Relaxed structures: Zr3HfO8

In Zr3HfO8, every O atom was replaced by S or Se. Each began in the structure of Zr3HfO8, and the atoms and the lattice relaxed within its symmetry.

Zr3HfS8 (P-4m2), unstable to distortion according to a learned potential, relaxed in PBEsol (VASP):
{"group": "P-4m2", "cell": {"a": 4.357, "c": 12.596}, "sites": [["Hf", "1a", 0, 0, 0], ["S", "2g", 0, 0.5, 0.1467], ["S", "2g", 0, 0.5, 0.3973], ["S", "2g", 0, 0.5, 0.6478], ["S", "2g", 0, 0.5, 0.8992], ["Zr", "1d", 0, 0, 0.5], ["Zr", "2f", 0.5, 0.5, 0.2496]]}

Zr3HfSe8 (P-4m2), unstable to distortion according to a learned potential, relaxed in PBEsol (VASP):
{"group": "P-4m2", "cell": {"a": 4.583, "c": 13.242}, "sites": [["Hf", "1a", 0, 0, 0], ["Se", "2g", 0, 0.5, 0.1461], ["Se", "2g", 0, 0.5, 0.3965], ["Se", "2g", 0, 0.5, 0.6469], ["Se", "2g", 0, 0.5, 0.8981], ["Zr", "1d", 0, 0, 0.5], ["Zr", "2f", 0.5, 0.5, 0.2497]]}
